Relaxed structures: Fe3Ni5

In Fe3Ni5, one Ni atom in 20 (site 2 of 3) was replaced by Zn or Pd. All runs used one cell of 32 atoms, in which the atoms and the lattice relaxed.

Zn substituting for Ni (site 2 of 3) in Fe3Ni5 (Cmmm), 1 in 20, spin-polarized, relaxed in PBEsol:
{"group": "C2/m", "cell": {"a": 9.939, "b": 13.961, "c": 6.993, "beta": 134.72}, "sites": [["Fe", "4e", 0.25, 0.25, 0], ["Fe", "4i", 0.2477, 0, 0.9961], ["Fe", "8j", 0.2458, 0.1267, 0.2475], ["Fe", "8j", 0.2494, 0.1252, 0.7466], ["Ni", "2a", 0, 0, 0], ["Ni", "2b", 0, 0.5, 0], ["Ni", "2c", 0, 0, 0.5], ["Ni", "4f", 0.25, 0.25, 0.5], ["Ni", "4g", 0, 0.2502, 0], ["Ni", "4h", 0, 0.2507, 0.5], ["Ni", "4i", 0.2472, 0, 0.499], ["Ni", "8j", 0.001, 0.1254, 0.7503], ["Ni", "8j", 0.0011, 0.3743, 0.7528], ["Zn", "2d", 0, 0.5, 0.5]]}

Pd substituting for Ni (site 2 of 3) in Fe3Ni5 (Cmmm), 1 in 20, spin-polarized, relaxed in PBEsol:
{"group": "C2/m", "cell": {"a": 9.962, "b": 14.003, "c": 7.033, "beta": 134.87}, "sites": [["Fe", "4e", 0.25, 0.25, 0], ["Fe", "4i", 0.2454, 0, 0.9904], ["Fe", "8j", 0.2444, 0.1274, 0.2465], ["Fe", "8j", 0.2493, 0.1254, 0.7465], ["Ni", "2a", 0, 0, 0], ["Ni", "2b", 0, 0.5, 0], ["Ni", "2c", 0, 0, 0.5], ["Ni", "4f", 0.25, 0.25, 0.5], ["Ni", "4g", 0, 0.2499, 0], ["Ni", "4h", 0, 0.2506, 0.5], ["Ni", "4i", 0.2458, 0, 0.5002], ["Ni", "8j", 0.001, 0.1255, 0.7498], ["Ni", "8j", 0.0011, 0.3731, 0.7557], ["Pd", "2d", 0, 0.5, 0.5]]}
